Relaxed structures: Ti2NAs

One point defect at a time was put into Ti2NAs: Ti vacancy (site 1 of 2); As vacancy. The perfect cell has 28 atoms. Its lattice was held, and the atoms relaxed.

A neutral Ti vacancy (site 1 of 2) in Ti2NAs (R3m), 28-atom cell, relaxed in r2SCAN:
{"group": "R3", "cell": {"a": 8.401, "c": 17.623}, "sites": [["As", "3a", 0, 0, 0.4367], ["As", "9b", 0.0389, 0.2287, 0.1046], ["As", "9b", 0.1457, 0.7178, 0.4375], ["N", "3a", 0, 0, 0.6067], ["N", "9b", 0.0437, 0.2396, 0.2759], ["N", "9b", 0.132, 0.7156, 0.6059], ["Ti", "3a", 0, 0, 0.2118], ["Ti", "9b", 0.0467, 0.2271, 0.8798], ["Ti", "9b", 0.0535, 0.241, 0.6656], ["Ti", "9b", 0.1391, 0.7139, 0.0003], ["Ti", "9b", 0.1516, 0.7246, 0.2074]]}

A neutral Ti vacancy (site 1 of 2) in Ti2NAs (R3m), 28-atom cell, relaxed in PBEsol:
{"group": "R3", "cell": {"a": 8.3, "c": 17.613}, "sites": [["As", "3a", 0, 0, 0.5631], ["As", "9b", 0.052, 0.8127, 0.2287], ["As", "9b", 0.1448, 0.4403, 0.5628], ["N", "3a", 0, 0, 0.3942], ["N", "9b", 0.0487, 0.801, 0.0607], ["N", "9b", 0.1375, 0.4271, 0.3915], ["Ti", "3a", 0, 0, 0.7872], ["Ti", "9b", 0.0467, 0.806, 0.6667], ["Ti", "9b", 0.0575, 0.8177, 0.4583], ["Ti", "9b", 0.1464, 0.4266, 0.0014], ["Ti", "9b", 0.1519, 0.4378, 0.7861]]}

A neutral As vacancy in Ti2NAs (R3m), 28-atom cell, relaxed in r2SCAN:
{"group": "R3", "cell": {"a": 8.401, "c": 17.623}, "sites": [["As", "9b", 0.053, 0.2448, 0.6765], ["As", "9b", 0.1413, 0.7189, 0.0096], ["N", "3a", 0, 0, 0.1736], ["N", "9b", 0.0487, 0.2373, 0.8471], ["N", "9b", 0.1393, 0.7118, 0.1804], ["Ti", "3a", 0, 0, 0.5725], ["Ti", "3a", 0, 0, 0.7801], ["Ti", "9b", 0.0459, 0.2367, 0.4464], ["Ti", "9b", 0.0461, 0.2361, 0.2384], ["Ti", "9b", 0.1405, 0.7157, 0.5707], ["Ti", "9b", 0.1431, 0.7143, 0.781]]}

A neutral As vacancy in Ti2NAs (R3m), 28-atom cell, relaxed in PBEsol:
{"group": "R3", "cell": {"a": 8.3, "c": 17.613}, "sites": [["As", "9b", 0.0515, 0.808, 0.6568], ["As", "9b", 0.1421, 0.4228, 0.99], ["N", "3a", 0, 0, 0.8265], ["N", "9b", 0.0455, 0.8062, 0.4871], ["N", "9b", 0.1445, 0.4293, 0.8205], ["Ti", "3a", 0, 0, 0.2189], ["Ti", "3a", 0, 0, 0.4278], ["Ti", "9b", 0.0476, 0.8098, 0.8854], ["Ti", "9b", 0.0488, 0.8069, 0.0959], ["Ti", "9b", 0.1425, 0.4299, 0.2191], ["Ti", "9b", 0.1433, 0.4305, 0.4285]]}
